Crystal record: PrSm2NiO6 (Cmc21)

The starting structure is that of Sm3FeO6 (Cmc21), with the Sm on one of its sites replaced by Pr, and Fe replaced by Ni.

Method
VASP relaxed the atoms and the lattice in PBE+U, with PBE PAW potentials (O, Ni_pv, Pr_3, Sm_3), a 520 eV cutoff, Gaussian smearing of 0.05 eV, U = 6.2 eV on Ni d and 3×3×4 k-points along the computed cell's own vectors. r2SCAN was run once at that geometry, with no U, from the same starting spins. The spins are collinear and spin–orbit coupling is left out, so no moment has an orbital part. An atom's moment is the part within a sphere round it, so the atoms' moments needn't add up to the cell's. In a test, such moments on V to Ni lay typically 0.2 to 0.4 μB from measured ordered moments. In a test, a search of spin orders like the one below ended with antiparallel spins for three in four known antiferromagnets, and with parallel ones for seven in eight ferromagnets.

Computing times, on virtual CPUs of a shared server
Method | k-points | Work | Runs | Total CPU time
PBE+U (VASP) | 3×3×4 | 1 cell of 20 atoms, relaxed | 6 | 1.6 h
r2SCAN (VASP) | 3×3×4 | 1 cell of 20 atoms, fixed geometry | 1 | 34 min
A total includes any relaxation, mostly from another method's geometry, and further runs for band edges, spin states, other properties or references, whose cells and meshes can differ.

The 4f electrons of Pr are frozen in the core, as in Pr³⁺, so no computed moment includes theirs. By Hund's rules the free ion has 3.2 μB, from spin and orbit together, and a crystal's field can lower that. The 4f electrons of Sm are frozen in the core, as in Sm³⁺, so no computed moment includes theirs. By Hund's rules the free ion has 0.71 μB, from spin and orbit together, and a crystal's field can lower that. The PBE+U formation energy is against the pure elements, each relaxed by the same method but with no U on Ni. It includes the fitted corrections of Wang et al. (2021) that the Materials Project uses: −0.687 eV for each O and −2.541 eV for each Ni. In a test on known compounds, such values lay typically 0.05 eV per atom from measured enthalpies, and over 0.18 in one case of ten. It doesn't show whether the crystal is stable against other compounds.

Structure
The crystal is orthorhombic (Cmc21). Its 20-atom cell in fractional coordinates:
a, b, c = 7.373, 7.373, 5.587 Å; α, β, γ = 90°, 90°, 103.27°
O 0.1516 0.1742 0.726
O 0.8258 0.8484 0.726
O 0.8484 0.8258 0.226
O 0.1742 0.1516 0.226
O 0.0851 0.6014 0.7594
O 0.3986 0.9149 0.7594
O 0.9149 0.3986 0.2594
O 0.6014 0.0851 0.2594
O 0.4574 0.5426 0.7801
O 0.5426 0.4574 0.2801
O 0.7097 0.2903 0.7555
O 0.2903 0.7097 0.2555
Ni 0.6898 0.3102 0.4244
Ni 0.3102 0.6898 0.9244
Pr 0.8935 0.1065 0.999
Pr 0.1065 0.8935 0.499
Sm 0.7989 0.5872 0.9588
Sm 0.4128 0.2011 0.9588
Sm 0.2011 0.4128 0.4588
Sm 0.5872 0.7989 0.4588

Spin moments in μB, without the 4f electrons of Pr and Sm, in the same order of atoms:
PBE+U: 0.01 0.01 0.01 0.01 0.19 0.19 0.19 0.19 0.22 0.22 0.15 0.15 2.04 2.04 0.00 0.00 0.01 0.01 0.01 0.01
r2SCAN: 0.01 0.01 0.01 0.01 0.22 0.22 0.22 0.22 0.25 0.25 0.19 0.19 1.89 1.89 0.00 0.00 0.00 0.00 0.00 0.00

Results
Net spin moment of the 20-atom cell, without the 4f electrons of Pr and Sm: PBE+U gives 6.00 μB, r2SCAN gives 6.00 μB
Formation energy: PBE+U gives −3.100 eV/atom
Volume: PBE+U gives 14.78 Å³ per atom

In PBE+U the state given has parallel spins, and a gap at the computed k-points. Its spins started with sizes of 1 μB on Ni. The crystal was first relaxed from a start with parallel spins, and one other pattern of signs was then tried at that geometry. The first state is the one given. The other had antiparallel spins that cancel, and lay 6 meV per atom of Ni above it. So small a difference leaves the true order open. The relaxation kept the symmetry of the atoms and their starting spins. Any distortions of under 0.02 Å were then averaged out.